Trigonal TiPd4Al3 from first principles

The starting structure is a calculated one from the Alexandria database (agm005917472).

Method
The geometry is from r2SCAN (our DFT code, 500 eV cutoff) under symmetry constraints. Single-point runs followed with the hybrid HSE06 (our DFT code). Values from PBEsol (our DFT code) and the machine-learned potential MACE-MPA-0 follow a separate relaxation.

Computing times, on virtual CPUs of a shared AMD EPYC server
Method | k-points | One run
r2SCAN (our DFT code) | 11×11×11 | 1.7 min on 1 CPU
r2SCAN (VASP) | 11×11×11 | not given
PBEsol (our DFT code) | 11×11×11 | 68 s on 1 CPU
r2SCAN+SOC (our DFT code) | 11×11×11 | 76 s on 4 CPUs
HSE06 (our DFT code) | 10×10×10 | 41 s on 16 CPUs
HSE12 (our DFT code) | 10×10×10 | 53 s on 16 CPUs
MACE-MPA-0 | n/a | under 1 s on 1 CPU
One run is the wall time to compute the 8-atom cell from scratch, at fixed geometry with those k-points, plus any analysis of its bands, orbitals and charges, which differs between methods.

HSE06 tends to make a metal's bands too wide and its moments too large, so a GGA is often nearer to measurement. The density of states is a broadened average over interpolated bands, and can be 20% or more from the value at the Fermi level itself.

Structure
{"space_group": "R-3m (No. 166, hexagonal axes)", "abc_angstrom": [4.361, 4.361, 21.274], "angles": [90, 90, 120], "sites": [["Al", "3b", 0, 0, 0.5], ["Al", "6c", 0, 0, 0.2494], ["Ti", "3a", 0, 0, 0], ["Pd", "6c", 0, 0, 0.1258], ["Pd", "6c", 0, 0, 0.3741]]}

Properties
Property | Method and value
Formation energy (eV/atom) | r2SCAN gives −0.824, PBEsol gives −0.819, MACE-MPA-0 gives −0.800
Volume per atom (Å³) | r2SCAN gives 14.60, PBEsol gives 14.42, MACE-MPA-0 gives 14.88
Bulk modulus (GPa) | MACE-MPA-0 gives 137
Density of states at E_F (states/eV per atom) | r2SCAN gives 0.48, HSE06 gives 0.37, PBEsol gives 0.54
Highest phonon at Γ (cm⁻¹) | PBEsol gives 283, MACE-MPA-0 gives 268

It has no band gap in r2SCAN, and the states at the Fermi level are mainly Ti d and Pd d. It has none in HSE06 or HSE12 either. The force field EAM disagrees on the volume per atom, giving 16.39 Å³.

Stability
At 0 K, PBEsol finds almost no stiffness against one strain.